Relaxed structures: RuP4

Films of RuP4 with (001) faces were cut to different thicknesses. Each has the bulk's composition, and bare surfaces. The in-plane lattice was held at the bulk's, and all atoms relaxed.

RuP4 (P-1), relaxed in LDA (Quantum ESPRESSO):
{"group": "P-1", "cell": {"a": 4.674, "b": 7.093, "c": 7.47, "alpha": 111.21, "beta": 90.36, "gamma": 100.42}, "sites": [["P", "2i", 0.1746, 0.162, 0.7855], ["P", "2i", 0.2027, 0.7035, 0.8751], ["P", "2i", 0.271, 0.4272, 0.4519], ["P", "2i", 0.3396, 0.913, 0.5618], ["P", "2i", 0.3906, 0.1673, 0.2301], ["P", "2i", 0.4008, 0.6319, 0.1005], ["Ru", "1a", 0, 0, 0], ["Ru", "2i", 0.0592, 0.6268, 0.3281]]}

The (001) surface of RuP4 (P-1), 4.6 Å film, relaxed in LDA (Quantum ESPRESSO):
10
Lattice="4.6737 0.0002 0 -1.2838 6.9758 0 0 0 16.9722" pbc="T T F"
P 1.932 6.963 6.485
P 0.089 1.692 6.636
Ru 3.996 3.595 7.737
P 1.69 0.635 7.943
P 2.568 5.329 7.926
P 3.03 2.12 9.029
P 0.869 4.402 9.047
Ru -0.559 6.136 9.235
P -0.042 1.062 10.336
P 1.505 2.768 10.488

The (001) surface of RuP4 (P-1), 11.6 Å film, relaxed in LDA (Quantum ESPRESSO):
25
Lattice="4.6737 0.0002 0 -1.2838 6.9758 0 0 0 23.9281" pbc="T T F"
P 2.008 6.875 6.634
P 0.221 1.498 6.708
Ru 3.933 3.41 7.479
P 2.75 5.317 8.006
P 1.688 0.596 8.094
P 0.745 4.525 8.766
P 2.962 2.186 8.992
Ru -0.476 6.202 9.699
P 1.628 3.321 10.364
P 4.11 1.017 10.49
P 3.376 4.474 11.09
P 1.102 6.878 11.272
Ru 0.047 2.755 11.964
P 2.382 5.608 12.656
P 1.392 1.036 12.838
P 0.658 4.493 13.438
P 3.14 2.189 13.564
Ru -0.713 6.284 14.229
P 1.806 3.324 14.936
P 4.023 0.985 15.163
P 3.08 4.914 15.834
P 2.018 0.193 15.922
Ru 0.835 2.099 16.449
P -0.127 4.012 17.22
P 1.476 5.611 17.294

The (001) surface of RuP4 (P-1), 18.5 Å film, relaxed in LDA (Quantum ESPRESSO):
40
Lattice="4.6737 0.0002 0 -1.2838 6.9758 0 0 0 30.8841" pbc="T T F"
P 2.009 6.875 6.639
P 0.221 1.499 6.714
Ru 3.933 3.41 7.487
P 2.751 5.318 8.012
P 1.69 0.597 8.099
P 0.746 4.525 8.772
P 2.962 2.186 9
Ru -0.473 6.203 9.704
P 1.628 3.322 10.373
P 4.11 1.017 10.496
P 3.376 4.481 11.095
P 1.103 6.876 11.282
Ru 0.039 2.76 11.965
P 2.381 5.598 12.672
P 1.38 1.037 12.836
P 0.665 4.476 13.46
P 3.119 2.223 13.57
Ru -0.691 6.263 14.248
P 1.765 3.355 15.015
P 4.023 1.019 15.108
P 2.075 0.269 15.777
P 3.05 4.91 15.87
Ru 0.832 2.002 16.636
P 1.695 6.041 17.314
P -0.524 3.789 17.424
P 0.045 0.252 18.048
P 2.434 2.667 18.212
Ru 0.102 5.504 18.92
P 3.711 1.389 19.602
P 1.439 3.784 19.789
P 1.989 0.272 20.388
P 3.187 4.943 20.511
Ru 0.614 2.062 21.18
P 1.853 6.079 21.884
P -0.605 3.74 22.112
P 4.408 0.692 22.785
P 2.063 2.946 22.872
Ru 0.881 4.854 23.397
P 2.806 1.389 24.245
P -0.08 6.765 24.17
